Relaxed structures: TiNbRu6

In TiNbRu6, every Ru atom was replaced by Ir or Pt. Each began in the structure of TiNbRu6, and the atoms and the lattice relaxed within its symmetry.

TiNbRu6 (P4/mmm), relaxed in WC (GPAW):
{"group": "P4/mmm", "cell": {"a": 3.839, "c": 7.655}, "sites": [["Nb", "1a", 0, 0, 0], ["Ru", "1c", 0.5, 0.5, 0], ["Ru", "1d", 0.5, 0.5, 0.5], ["Ru", "4i", 0, 0.5, 0.2532], ["Ti", "1b", 0, 0, 0.5]]}

TiNbRu6 (P4/mmm), relaxed in r2SCAN+SOC (our DFT code):
{"group": "P4/mmm", "cell": {"a": 3.853, "c": 7.683}, "sites": [["Nb", "1a", 0, 0, 0], ["Ru", "1c", 0.5, 0.5, 0], ["Ru", "1d", 0.5, 0.5, 0.5], ["Ru", "4i", 0, 0.5, 0.2534], ["Ti", "1b", 0, 0, 0.5]]}

TiNbRu6 (P4/mmm), relaxed in OFR2 (VASP):
{"group": "P4/mmm", "cell": {"a": 3.84, "c": 7.658}, "sites": [["Nb", "1a", 0, 0, 0], ["Ru", "1c", 0.5, 0.5, 0], ["Ru", "1d", 0.5, 0.5, 0.5], ["Ru", "4i", 0, 0.5, 0.2531], ["Ti", "1b", 0, 0, 0.5]]}

TiNbRu6 (P4/mmm), relaxed in HSE06 (our DFT code):
{"group": "P4/mmm", "cell": {"a": 3.833, "c": 7.624}, "sites": [["Nb", "1a", 0, 0, 0], ["Ru", "1c", 0.5, 0.5, 0], ["Ru", "1d", 0.5, 0.5, 0.5], ["Ru", "4i", 0, 0.5, 0.2535], ["Ti", "1b", 0, 0, 0.5]]}

TiNbRu6 (P4/mmm), relaxed in vdW-DF-C09 (SIESTA):
{"group": "P4/mmm", "cell": {"a": 3.842, "c": 7.661}, "sites": [["Nb", "1a", 0, 0, 0], ["Ru", "1c", 0.5, 0.5, 0], ["Ru", "1d", 0.5, 0.5, 0.5], ["Ru", "4i", 0, 0.5, 0.2533], ["Ti", "1b", 0, 0, 0.5]]}

TiNbIr6 (P4/mmm), relaxed in PBEsol (our DFT code):
{"group": "P4/mmm", "cell": {"a": 3.859, "c": 7.711}, "sites": [["Ir", "1c", 0.5, 0.5, 0], ["Ir", "1d", 0.5, 0.5, 0.5], ["Ir", "4i", 0, 0.5, 0.2516], ["Nb", "1a", 0, 0, 0], ["Ti", "1b", 0, 0, 0.5]]}

TiNbIr6 (P4/mmm), relaxed in r2SCAN+SOC (our DFT code):
{"group": "P4/mmm", "cell": {"a": 3.876, "c": 7.746}, "sites": [["Ir", "1c", 0.5, 0.5, 0], ["Ir", "1d", 0.5, 0.5, 0.5], ["Ir", "4i", 0, 0.5, 0.2515], ["Nb", "1a", 0, 0, 0], ["Ti", "1b", 0, 0, 0.5]]}

TiNbIr6 (P4/mmm), relaxed in OFR2 (VASP):
{"group": "P4/mmm", "cell": {"a": 3.866, "c": 7.727}, "sites": [["Ir", "1c", 0.5, 0.5, 0], ["Ir", "1d", 0.5, 0.5, 0.5], ["Ir", "4i", 0, 0.5, 0.2515], ["Nb", "1a", 0, 0, 0], ["Ti", "1b", 0, 0, 0.5]]}

TiNbIr6 (P4/mmm), relaxed in HSE06 (our DFT code):
{"group": "P4/mmm", "cell": {"a": 3.859, "c": 7.711}, "sites": [["Ir", "1c", 0.5, 0.5, 0], ["Ir", "1d", 0.5, 0.5, 0.5], ["Ir", "4i", 0, 0.5, 0.2512], ["Nb", "1a", 0, 0, 0], ["Ti", "1b", 0, 0, 0.5]]}

TiNbPt6 (P4/mmm), relaxed in WC (GPAW):
{"group": "P4/mmm", "cell": {"a": 3.936, "c": 7.874}, "sites": [["Nb", "1a", 0, 0, 0], ["Pt", "1c", 0.5, 0.5, 0], ["Pt", "1d", 0.5, 0.5, 0.5], ["Pt", "4i", 0, 0.5, 0.2514], ["Ti", "1b", 0, 0, 0.5]]}

TiNbPt6 (P4/mmm), relaxed in r2SCAN+SOC (our DFT code):
{"group": "P4/mmm", "cell": {"a": 3.944, "c": 7.898}, "sites": [["Nb", "1a", 0, 0, 0], ["Pt", "1c", 0.5, 0.5, 0], ["Pt", "1d", 0.5, 0.5, 0.5], ["Pt", "4i", 0, 0.5, 0.2519], ["Ti", "1b", 0, 0, 0.5]]}

TiNbPt6 (P4/mmm), relaxed in OFR2 (VASP):
{"group": "P4/mmm", "cell": {"a": 3.931, "c": 7.872}, "sites": [["Nb", "1a", 0, 0, 0], ["Pt", "1c", 0.5, 0.5, 0], ["Pt", "1d", 0.5, 0.5, 0.5], ["Pt", "4i", 0, 0.5, 0.2518], ["Ti", "1b", 0, 0, 0.5]]}

TiNbPt6 (P4/mmm), relaxed in HSE06 (our DFT code):
{"group": "P4/mmm", "cell": {"a": 3.932, "c": 7.879}, "sites": [["Nb", "1a", 0, 0, 0], ["Pt", "1c", 0.5, 0.5, 0], ["Pt", "1d", 0.5, 0.5, 0.5], ["Pt", "4i", 0, 0.5, 0.2517], ["Ti", "1b", 0, 0, 0.5]]}

TiNbPt6 (P4/mmm), relaxed in vdW-DF-C09 (SIESTA):
{"group": "P4/mmm", "cell": {"a": 3.931, "c": 7.866}, "sites": [["Nb", "1a", 0, 0, 0], ["Pt", "1c", 0.5, 0.5, 0], ["Pt", "1d", 0.5, 0.5, 0.5], ["Pt", "4i", 0, 0.5, 0.252], ["Ti", "1b", 0, 0, 0.5]]}

TiNbPt6 (P4/mmm), held on the lattice of TiNbRu6, relaxed in r2SCAN (our DFT code):
{"group": "P4/mmm", "cell": {"a": 3.853, "c": 7.681}, "sites": [["Nb", "1a", 0, 0, 0], ["Pt", "1c", 0.5, 0.5, 0], ["Pt", "1d", 0.5, 0.5, 0.5], ["Pt", "4i", 0, 0.5, 0.2527], ["Ti", "1b", 0, 0, 0.5]]}

TiNbPt6 (P4/mmm), held on the lattice of TiNbRu6, relaxed in PBEsol (our DFT code):
{"group": "P4/mmm", "cell": {"a": 3.833, "c": 7.642}, "sites": [["Nb", "1a", 0, 0, 0], ["Pt", "1c", 0.5, 0.5, 0], ["Pt", "1d", 0.5, 0.5, 0.5], ["Pt", "4i", 0, 0.5, 0.2526], ["Ti", "1b", 0, 0, 0.5]]}

TiNbPt6 (P4/mmm), held on the lattice of TiNbRu6, relaxed in r2SCAN+SOC (our DFT code):
{"group": "P4/mmm", "cell": {"a": 3.853, "c": 7.683}, "sites": [["Nb", "1a", 0, 0, 0], ["Pt", "1c", 0.5, 0.5, 0], ["Pt", "1d", 0.5, 0.5, 0.5], ["Pt", "4i", 0, 0.5, 0.2527], ["Ti", "1b", 0, 0, 0.5]]}

TiNbPt6 (P4/mmm), held on the lattice of TiNbRu6, relaxed in OFR2 (VASP):
{"group": "P4/mmm", "cell": {"a": 3.84, "c": 7.658}, "sites": [["Nb", "1a", 0, 0, 0], ["Pt", "1c", 0.5, 0.5, 0], ["Pt", "1d", 0.5, 0.5, 0.5], ["Pt", "4i", 0, 0.5, 0.2526], ["Ti", "1b", 0, 0, 0.5]]}

TiNbPt6 (P4/mmm), held on the lattice of TiNbRu6, relaxed in HSE06 (our DFT code):
{"group": "P4/mmm", "cell": {"a": 3.833, "c": 7.624}, "sites": [["Nb", "1a", 0, 0, 0], ["Pt", "1c", 0.5, 0.5, 0], ["Pt", "1d", 0.5, 0.5, 0.5], ["Pt", "4i", 0, 0.5, 0.2526], ["Ti", "1b", 0, 0, 0.5]]}
